Relaxed structures: NbWV2O8

In NbWV2O8, the spins of the V atoms were started parallel, alternating in sign from one plane of V to the next, or absent. Indices refer to the conventional cell of the ordered crystal (Cmm2). On the tetragonal axes of the simpler crystal in which Nb and W aren't told apart, (110) is of the type {100}. The atoms, the lattice and the sizes of the moments relaxed in each state.

NbWV2O8 (Cmm2), spins ferromagnetic, relaxed in PBEsol (VASP):
{"group": "Cmm2", "cell": {"a": 6.622, "b": 6.69, "c": 5.717}, "sites": [["Nb", "2b", 0, 0.5, 0.7665], ["O", "4d", 0.2059, 0.5, 0.494], ["O", "4d", 0.2126, 0.5, 0.0018], ["O", "4e", 0, 0.1991, 0.7446], ["O", "4e", 0, 0.2162, 0.2488], ["V", "2a", 0, 0, 0.0323], ["V", "2b", 0, 0.5, 0.2422], ["W", "2a", 0, 0, 0.4807]]}

NbWV2O8 (Cmm2), no spin, relaxed in PBEsol (VASP):
{"group": "Cmm2", "cell": {"a": 6.659, "b": 6.685, "c": 5.646}, "sites": [["Nb", "2b", 0, 0.5, 0.7598], ["O", "4d", 0.2068, 0.5, 0.4909], ["O", "4d", 0.2138, 0.5, 0.0041], ["O", "4e", 0, 0.1969, 0.7511], ["O", "4e", 0, 0.2186, 0.2532], ["V", "2a", 0, 0, 0.029], ["V", "2b", 0, 0.5, 0.232], ["W", "2a", 0, 0, 0.4809]]}
